Crystal record: Al7AsSb6 (I-4m2)

This crystal was built from Al7PSb6 (I-4m2; itself made from AlSb by substitution) by replacing P by As.

Method
We optimised the atoms and lattice with plane-wave HSE06 in VASP, keeping the symmetry. For comparison we relaxed it with r2SCAN (VASP) and the machine-learned potential MACE-MPA-0.

Computing times, on virtual CPUs of a shared Intel Xeon server
Method | k-points | One run
HSE06 (VASP) | 4×4×4 | 16 min on 16 CPUs
r2SCAN (VASP) | 6×6×6 | 3.5 min on 2 CPUs
mBEEF (VASP) | 6×6×6 | 8.5 min on 1 CPU
CAM-B3LYP (VASP) | 3×3×3 | 4.3 min on 8 CPUs
MACE-MPA-0 | n/a | under 1 s on 1 CPU
One run is the wall time to compute the 14-atom cell from scratch, at fixed geometry with those k-points, plus any analysis of its bands, orbitals and charges, which differs between methods. Semilocal runs correct the energies, forces and stresses of HSE06 (VASP) for a coarse k-mesh, and a single run's time leaves them out.

Spin-orbit coupling is left out of the properties listed below, though the crystal holds Sb. The HSE06 k-mesh is coarse, which can put its gap about 0.05 eV off. A review of the runs doubts the band gap from CAM-B3LYP (VASP), as the k-mesh, or the interpolation on it, may be too coarse.

Structure
The crystal is tetragonal (I-4m2). Its primitive cell in fractional coordinates:
a, b, c = 4.315, 4.315, 21.556 Å; α, β, γ = 95.74°, 84.26°, 90°
Al 0.573 0.427 0.8539
Al 0 0 0
Al 0.427 0.573 0.1461
Al 0.8539 0.1461 0.2921
Al 0.2811 0.7189 0.4377
Al 0.7189 0.2811 0.5623
Al 0.1461 0.8539 0.7079
As 0.75 0.75 0.5
Sb 0.0365 0.4635 0.927
Sb 0.4635 0.0365 0.073
Sb 0.8905 0.6095 0.2191
Sb 0.3175 0.1825 0.365
Sb 0.1825 0.3175 0.635
Sb 0.6095 0.8905 0.7809

Properties
Method | Band gap (eV) | Formation energy (eV/atom) | Volume per atom (Å³) | Bulk modulus (GPa)
HSE06 | 1.55 | −0.320 | 28.38 | n/a
r2SCAN | 1.26 | −0.293 | 28.54 | n/a
MACE-MPA-0 | n/a | −0.199 | 28.88 | 55

In HSE06 the gap is direct; the valence edge is mainly Sb p. CAM-B3LYP typically makes a semiconductor's gap 2.5 eV too wide. The hybrid CAM-B3LYP in the program VASP disagrees on the band gap, giving 5.96 eV. mBJ in the program VASP has no result, as it failed a test of convergence.

Stability
At 0 K, MACE-MPA-0 finds no imaginary vibration in a supercell of 56 atoms.